Computed properties of Na2Bi2O2SSe (Cm)

This crystal was derived from Ag2Bi2O2SSe (P4mm) by replacing Ag by Na, then rearranging the S and Se atoms into a pattern of space group Cm.

The geometry is from r2SCAN (VASP, 520 eV cutoff) under symmetry constraints. Single-point runs followed with the hybrid HSE06 (VASP).

Computing times, on virtual CPUs of a shared Intel Xeon server
Method | k-points | One run
r2SCAN (VASP) | 4×4×2 | not given
r2SCAN (GPAW) | 4×4×2 | 22 min on 8 CPUs
SCAN+rVV10 (VASP) | 4×4×2 | not given
M06-SX (VASP) | 2×2×1 | not given
HSE06 (VASP) | 2×2×1 | not given
One run is the wall time to compute the 24-atom cell from scratch, at fixed geometry with those k-points, plus any analysis of its bands, orbitals and charges, which differs between methods.

A machine-learned potential finds that this structure, once disturbed, distorts and gains at least 63 meV per atom. Spin-orbit coupling is left out of the properties listed below, though the crystal holds Bi. The formation energy's elemental references include the S8 molecule.

Method | Band gap (eV) | Formation energy (eV/atom) | Volume per atom (Å³) | Harmonic-mean electron mass (m_e)
r2SCAN | 1.59 | −1.058 | 19.49 | 0.301
HSE06 | 2.01 | n/a | n/a | n/a

In r2SCAN the gap is indirect; the valence edge is mainly Se p and S p; the conduction edge is mainly Bi p. PBEsol in the program VASP disagrees on the band gap, giving 1.06 eV.

At 0 K, the machine-learned potential SevenNet-0 finds it unstable, with imaginary vibration at the zone centre (down to 40i cm⁻¹).

data_Na2Bi2O2SSe
_symmetry_space_group_name_H-M 'Cm'
_symmetry_Int_Tables_number 8
_cell_length_a 17.28
_cell_length_b 5.754
_cell_length_c 9.421
_cell_angle_alpha 90
_cell_angle_beta 92.71
_cell_angle_gamma 90
loop_
_atom_site_label
_atom_site_fract_x
_atom_site_fract_y
_atom_site_fract_z
O1 0.419 0.2438 0.5153
O2 0.0832 0.2456 0.5139
O3 0.2495 0.2576 0.5139
S1 0.4902 0 0.8211
S2 0.159 0 0.8156
Se1 0.8324 0 0.8141
S3 0.008 0 0.2079
Se2 0.6686 0 0.2099
Se3 0.3328 0 0.2153
Na1 0.418 0.2502 0.0233
Na2 0.0804 0.2474 0.0048
Na3 0.247 0.2469 0.0045
Bi1 0.0112 0 0.6423
Bi2 0.6774 0 0.6397
Bi3 0.3484 0 0.645
Bi4 0.4944 0 0.3878
Bi5 0.1587 0 0.3843
Bi6 0.8244 0 0.3882